Relaxed structures: MgSc3In

Films of MgSc3In with (001) faces were cut to different thicknesses. Each has the bulk's composition, and bare surfaces. Indices refer to the conventional cell of the ordered crystal (Cmcm). On the tetragonal axes of the simpler crystal in which Mg and In aren't told apart, (001) is of the type {110}. The in-plane lattice was held at the bulk's, and all atoms relaxed.

The (001) surface of MgSc3In (Cmcm), 4.6 Å film, relaxed in r2SCAN (VASP):
10
Lattice="10.598 -0.0455 0 -1.0355 4.6148 0 0 0 15.3211" pbc="T T F"
Mg 6.502 3.883 6.157
Sc 9.194 2.063 6.46
Sc 4.86 1.091 6.6
In 2.468 2.977 6.745
Sc 1.19 0.267 6.796
Sc 8.373 4.302 8.525
In 7.094 1.592 8.576
Sc 4.703 3.479 8.721
Sc 0.369 2.506 8.861
Mg 3.06 0.687 9.164

The (001) surface of MgSc3In (Cmcm), 4.6 Å film, relaxed in PBEsol (VASP):
10
Lattice="10.6051 0 0 -1.0168 4.5313 0 0 0 15.3211" pbc="T T F"
Mg 6.527 3.844 6.195
Sc 9.226 2.07 6.469
Sc 4.856 1.09 6.615
Sc 1.179 0.265 6.801
In 2.484 2.937 6.829
In 7.105 1.594 8.492
Sc 8.409 4.267 8.52
Sc 4.732 3.442 8.706
Sc 0.363 2.461 8.852
Mg 3.061 0.687 9.126

The (001) surface of MgSc3In (Cmcm), 7.0 Å film, relaxed in r2SCAN (VASP):
15
Lattice="10.598 -0.0455 0 -1.0355 4.6148 0 0 0 17.6421" pbc="T T F"
Mg 6.48 3.878 6.316
Sc 4.919 1.104 6.408
Sc 1.212 0.272 6.53
In 2.598 3.007 6.492
Sc 8.92 2.002 6.682
Mg 3.093 0.694 8.821
In 6.899 1.548 8.821
Sc 0.536 2.544 8.821
Sc 4.573 3.45 8.821
Sc 8.613 4.356 8.821
Sc 8.92 2.002 10.96
Sc 1.212 0.272 11.113
In 2.598 3.007 11.15
Sc 4.919 1.104 11.234
Mg 6.48 3.878 11.326

The (001) surface of MgSc3In (Cmcm), 7.0 Å film, relaxed in PBEsol (VASP):
15
Lattice="10.6051 0 0 -1.0168 4.5313 0 0 0 17.6421" pbc="T T F"
Mg 6.517 3.842 6.414
Sc 4.919 1.104 6.481
Sc 1.195 0.268 6.551
In 2.585 2.96 6.552
Sc 8.977 2.014 6.698
Mg 3.065 0.688 8.821
In 6.95 1.56 8.821
Sc 0.521 2.497 8.821
Sc 4.575 3.406 8.821
Sc 8.662 4.323 8.821
Sc 8.977 2.014 10.944
Sc 1.195 0.268 11.092
In 2.585 2.96 11.09
Sc 4.919 1.104 11.161
Mg 6.517 3.842 11.228
